Computed properties of In2Al5AsSb6 (Cm)

The starting structure is that of AlSb (F-43m), with 2/7 of the Al replaced by In and 1/7 of the Sb replaced by As in one ordered arrangement.

Method
The geometry is from PBEsol (our DFT code, 420 eV cutoff) under symmetry constraints. Single-point runs followed with the hybrid HSE06@PBE (GPAW). Values from the machine-learned potential PET-MAD-S 1.6 follow a separate relaxation.

Computing times, on virtual CPUs of a shared Intel Xeon (Granite Rapids) server
Method | k-points | One run
PBEsol (our DFT code) | 6×3×3 | 3.8 min on 2 CPUs
r2SCAN (our DFT code) | 6×3×3 | 2.6 min on 2 CPUs
HSE06@PBE (GPAW) | 3×2×1 | not given
PET-MAD-S 1.6 | n/a | under 1 s on 1 CPU
One run is the wall time to compute the 14-atom cell from scratch, at fixed geometry with those k-points, plus any analysis of its bands, orbitals and charges, which differs between methods.

Properties
Property | Method and value
Band gap (eV) | PBEsol gives 0.58, HSE06@PBE gives 1.30
Formation energy (eV/atom) | PBEsol gives −0.130, PET-MAD-S 1.6 gives −0.281
Volume per atom (Å³) | PBEsol gives 29.55, PET-MAD-S 1.6 gives 29.87
Bulk modulus (GPa) | PET-MAD-S 1.6 gives 50
Harmonic-mean electron mass (m_e) | PBEsol gives 0.067
Harmonic-mean hole mass (m_e) | PBEsol gives 0.13

In PBEsol the gap is direct; the valence edge is mainly Sb p.

Stability
At 0 K, PET-MAD-S 1.6 finds no imaginary vibration in a supercell of 56 atoms.

Structure
The crystal is monoclinic (Cm). Its primitive cell in extended XYZ format, in Å:
14
Lattice="0.0001 -4.3793 0 9.5142 2.1894 0.0147 -3.9908 0.0001 9.9215" pbc="T T T"
Al 5.507 -2.19 9.862
Al 1.817 0 8.606
Al 3.451 -2.19 1.247
Al 1.058 0 4.217
Al -1.278 -2.19 7.21
As 0.533 -2.19 8.92
In 7.032 0 2.843
In 4.525 -2.189 5.773
Sb 8 0 0.213
Sb 5.353 -2.19 3.106
Sb 2.856 0 6.161
Sb 1.975 0 1.7
Sb -0.384 -2.19 4.683
Sb -2.778 0 7.493